Crystal record: Ag3In2BiO6 (C2/m)

Ag3In2BiO6 was modelled from AgInO2 (R-3m) by replacing 33.3% of the In by Bi in an ordered pattern.

How was it computed?
We optimised the atoms and lattice with plane-wave PBEsol in our DFT code, keeping the symmetry. We then ran the hybrid HSE06 (our DFT code) on the result. For comparison we relaxed it with the machine-learned potential SevenNet-0.

Computing times, on virtual CPUs of a shared Intel Xeon (Granite Rapids) server
Method | k-points | One run
PBEsol (our DFT code) | 5×5×4 | 1.8 min on 1 CPU
r2SCAN (our DFT code) | 5×5×4 | 59 s on 1 CPU
HSE06 (our DFT code) | 3×3×2 | 3.8 min on 1 CPU
SevenNet-0 | n/a | under 1 s on 1 CPU
One run is the wall time to compute the 12-atom cell from scratch, at fixed geometry with those k-points, plus any analysis of its bands, orbitals and charges, which differs between methods.

The HSE06 k-mesh misses a band edge, which was reached by a step of 0.09 eV along the PBEsol bands. Spin-orbit coupling is left out of the properties listed below, though the crystal holds Bi. In PBEsol, the conduction edge lies off the points of symmetry and was only roughly located, which at times puts the electron mass 10% or more off.

Where are the atoms?
data_Ag3In2BiO6
_symmetry_space_group_name_H-M 'C2/m'
_symmetry_Int_Tables_number 12
_cell_length_a 5.876
_cell_length_b 10.183
_cell_length_c 6.594
_cell_angle_alpha 90
_cell_angle_beta 107.36
_cell_angle_gamma 90
loop_
_atom_site_label
_atom_site_fract_x
_atom_site_fract_y
_atom_site_fract_z
O1 0.1182 0.3227 0.3265
O2 0.0882 0 0.3265
Ag1 0 0 0
Ag2 0 0.3143 0
Bi1 0 0.5 0.5
In1 0 0.1666 0.5

In has 6 O at 2.19 to 2.20 Å; Bi has 6 O at 2.35 Å.

What does the calculation predict?
Band gap (eV): PBEsol gives 1.83, HSE06 gives 2.98
Formation energy (eV/atom): PBEsol gives −0.966, SevenNet-0 gives −0.988
Volume per atom (Å³): PBEsol gives 15.69, SevenNet-0 gives 16.43
Bulk modulus (GPa): PBEsol gives 114, SevenNet-0 gives 93
Harmonic-mean electron mass (m_e): PBEsol gives 0.979
Harmonic-mean hole mass (m_e): PBEsol gives 1.38

In PBEsol the gap is indirect; the valence edge is mainly O p.

What is known of its stability?
At 0 K, PBEsol finds a vibration that is very soft or unstable, though local-orbital PBE in the program SIESTA finds no imaginary vibration at the zone centre.